Relaxed structures: Cd2Zn3S4Se

In Cd2Zn3S4Se, every Cd atom was replaced by Be or Mg. Each began in the structure of Cd2Zn3S4Se, and the atoms and the lattice relaxed within its symmetry.

Cd2Zn3S4Se (R3m), relaxed in PBEsol (our DFT code):
{"group": "R3m", "cell": {"a": 3.945, "c": 48.875}, "sites": [["Cd", "3a", 0, 0, 0.0008], ["Cd", "3a", 0, 0, 0.8676], ["S", "3a", 0, 0, 0.0522], ["S", "3a", 0, 0, 0.3139], ["S", "3a", 0, 0, 0.514], ["S", "3a", 0, 0, 0.919], ["Se", "3a", 0, 0, 0.7829], ["Zn", "3a", 0, 0, 0.2665], ["Zn", "3a", 0, 0, 0.4668], ["Zn", "3a", 0, 0, 0.733]]}

Cd2Zn3S4Se (R3m), relaxed in PBE (VASP):
{"group": "R3m", "cell": {"a": 4.019, "c": 49.702}, "sites": [["Cd", "3a", 0, 0, 0.1325], ["Cd", "3a", 0, 0, 0.9994], ["S", "3a", 0, 0, 0.0811], ["S", "3a", 0, 0, 0.4859], ["S", "3a", 0, 0, 0.686], ["S", "3a", 0, 0, 0.9479], ["Se", "3a", 0, 0, 0.2171], ["Zn", "3a", 0, 0, 0.2669], ["Zn", "3a", 0, 0, 0.5332], ["Zn", "3a", 0, 0, 0.7334]]}

Cd2Zn3S4Se (R3m), relaxed in rev-vdW-DF2 (CP2K):
{"group": "R3m", "cell": {"a": 4.008, "c": 49.548}, "sites": [["Cd", "3a", 0, 0, 0.1323], ["Cd", "3a", 0, 0, 0.9993], ["S", "3a", 0, 0, 0.0808], ["S", "3a", 0, 0, 0.4858], ["S", "3a", 0, 0, 0.686], ["S", "3a", 0, 0, 0.9478], ["Se", "3a", 0, 0, 0.2172], ["Zn", "3a", 0, 0, 0.2674], ["Zn", "3a", 0, 0, 0.5332], ["Zn", "3a", 0, 0, 0.7335]]}

Be2Zn3S4Se (R3m), relaxed in PBE (VASP):
{"group": "R3m", "cell": {"a": 3.73, "c": 46.061}, "sites": [["Be", "3a", 0, 0, 0.0018], ["Be", "3a", 0, 0, 0.1306], ["S", "3a", 0, 0, 0.0852], ["S", "3a", 0, 0, 0.4775], ["S", "3a", 0, 0, 0.682], ["S", "3a", 0, 0, 0.9564], ["Se", "3a", 0, 0, 0.2178], ["Zn", "3a", 0, 0, 0.271], ["Zn", "3a", 0, 0, 0.5282], ["Zn", "3a", 0, 0, 0.7329]]}

Mg2Zn3S4Se (R3m), relaxed in PBEsol (our DFT code):
{"group": "R3m", "cell": {"a": 3.911, "c": 47.893}, "sites": [["Mg", "3a", 0, 0, 0.8671], ["Mg", "3a", 0, 0, 0.9994], ["S", "3a", 0, 0, 0.0507], ["S", "3a", 0, 0, 0.3152], ["S", "3a", 0, 0, 0.5162], ["S", "3a", 0, 0, 0.9183], ["Se", "3a", 0, 0, 0.7831], ["Zn", "3a", 0, 0, 0.2668], ["Zn", "3a", 0, 0, 0.4678], ["Zn", "3a", 0, 0, 0.7321]]}

Mg2Zn3S4Se (R3m), relaxed in PBE (VASP):
{"group": "R3m", "cell": {"a": 3.967, "c": 48.449}, "sites": [["Mg", "3a", 0, 0, 0.8671], ["Mg", "3a", 0, 0, 0.9991], ["S", "3a", 0, 0, 0.0501], ["S", "3a", 0, 0, 0.3155], ["S", "3a", 0, 0, 0.5168], ["S", "3a", 0, 0, 0.9181], ["Se", "3a", 0, 0, 0.7832], ["Zn", "3a", 0, 0, 0.2668], ["Zn", "3a", 0, 0, 0.4681], ["Zn", "3a", 0, 0, 0.7319]]}

Mg2Zn3S4Se (R3m), relaxed in r2SCAN (our DFT code):
{"group": "R3m", "cell": {"a": 3.93, "c": 48.075}, "sites": [["Mg", "3a", 0, 0, 0.0008], ["Mg", "3a", 0, 0, 0.133], ["S", "3a", 0, 0, 0.0818], ["S", "3a", 0, 0, 0.4836], ["S", "3a", 0, 0, 0.6846], ["S", "3a", 0, 0, 0.9496], ["Se", "3a", 0, 0, 0.2169], ["Zn", "3a", 0, 0, 0.2679], ["Zn", "3a", 0, 0, 0.5321], ["Zn", "3a", 0, 0, 0.7332]]}

Mg2Zn3S4Se (R3m), held on the lattice of Cd2Zn3S4Se, relaxed in PBEsol (our DFT code):
{"group": "R3m", "cell": {"a": 3.945, "c": 48.875}, "sites": [["Mg", "3a", 0, 0, 0.0006], ["Mg", "3a", 0, 0, 0.1329], ["S", "3a", 0, 0, 0.0818], ["S", "3a", 0, 0, 0.4841], ["S", "3a", 0, 0, 0.685], ["S", "3a", 0, 0, 0.9494], ["Se", "3a", 0, 0, 0.2169], ["Zn", "3a", 0, 0, 0.2675], ["Zn", "3a", 0, 0, 0.5321], ["Zn", "3a", 0, 0, 0.733]]}

Mg2Zn3S4Se (R3m), held on the lattice of Cd2Zn3S4Se, relaxed in PBE (VASP):
{"group": "R3m", "cell": {"a": 4.019, "c": 49.702}, "sites": [["Mg", "3a", 0, 0, 0.0009], ["Mg", "3a", 0, 0, 0.1329], ["S", "3a", 0, 0, 0.082], ["S", "3a", 0, 0, 0.4835], ["S", "3a", 0, 0, 0.6847], ["S", "3a", 0, 0, 0.95], ["Se", "3a", 0, 0, 0.2168], ["Zn", "3a", 0, 0, 0.2678], ["Zn", "3a", 0, 0, 0.5317], ["Zn", "3a", 0, 0, 0.733]]}

Mg2Zn3S4Se (R3m), held on the lattice of Cd2Zn3S4Se, relaxed in r2SCAN (our DFT code):
{"group": "R3m", "cell": {"a": 3.974, "c": 49.261}, "sites": [["Mg", "3a", 0, 0, 0.867], ["Mg", "3a", 0, 0, 0.9993], ["S", "3a", 0, 0, 0.0503], ["S", "3a", 0, 0, 0.3152], ["S", "3a", 0, 0, 0.5162], ["S", "3a", 0, 0, 0.918], ["Se", "3a", 0, 0, 0.7831], ["Zn", "3a", 0, 0, 0.267], ["Zn", "3a", 0, 0, 0.468], ["Zn", "3a", 0, 0, 0.7325]]}
